Relaxed structures: CsCdF3

One point defect at a time was put into CsCdF3: Cd vacancy; Cu interstitial. The perfect cell has 40 atoms. Its lattice was held, and the atoms relaxed.

A neutral Cd vacancy in CsCdF3 (Pm-3m), 40-atom cell, spin-polarized, relaxed in r2SCAN (VASP):
{"group": "Pm-3m", "cell": {"a": 8.975}, "sites": [["Cd", "1b", 0.5, 0.5, 0.5], ["Cd", "3c", 0, 0.5, 0.5], ["Cd", "3d", 0, 0, 0.5], ["Cs", "8g", 0.2415, 0.2415, 0.2415], ["F", "6e", 0, 0, 0.2688], ["F", "6f", 0.2495, 0.5, 0.5], ["F", "12h", 0, 0.252, 0.5]]}

A neutral Cd vacancy in CsCdF3 (Pm-3m), 40-atom cell, spin-polarized, relaxed in PBE (GPAW) (doubtful):
{"group": "Pm-3m", "cell": {"a": 9.095}, "sites": [["Cd", "1b", 0.5, 0.5, 0.5], ["Cd", "3c", 0, 0.5, 0.5], ["Cd", "3d", 0, 0, 0.5], ["Cs", "8g", 0.2404, 0.2404, 0.2404], ["F", "6e", 0, 0, 0.273], ["F", "6f", 0.2508, 0.5, 0.5], ["F", "12h", 0, 0.2546, 0.5]]}

A neutral Cu interstitial in CsCdF3 (Pm-3m), 40-atom cell, relaxed in r2SCAN (VASP):
{"group": "P4/mmm", "cell": {"a": 8.975, "c": 8.975}, "sites": [["Cd", "4j", 0.2527, 0.2527, 0], ["Cd", "4k", 0.2529, 0.2529, 0.5], ["Cs", "2g", 0, 0, 0.2984], ["Cs", "2h", 0.5, 0.5, 0.2499], ["Cs", "4i", 0, 0.5, 0.2507], ["Cu", "1a", 0, 0, 0], ["F", "4l", 0, 0.2388, 0], ["F", "4m", 0, 0.259, 0.5], ["F", "4n", 0.2483, 0.5, 0], ["F", "4o", 0.2532, 0.5, 0.5], ["F", "8r", 0.2472, 0.2472, 0.2517]]}

A neutral Cu interstitial in CsCdF3 (Pm-3m), 40-atom cell, relaxed in PBE (GPAW):
{"group": "P4/mmm", "cell": {"a": 9.095, "c": 9.095}, "sites": [["Cd", "4j", 0.2531, 0.2531, 0], ["Cd", "4k", 0.2533, 0.2533, 0.5], ["Cs", "2g", 0, 0, 0.2994], ["Cs", "2h", 0.5, 0.5, 0.2504], ["Cs", "4i", 0, 0.5, 0.2517], ["Cu", "1a", 0, 0, 0], ["F", "4l", 0, 0.2379, 0], ["F", "4m", 0, 0.2572, 0.5], ["F", "4n", 0.247, 0.5, 0], ["F", "4o", 0.2531, 0.5, 0.5], ["F", "8r", 0.2483, 0.2483, 0.2521]]}
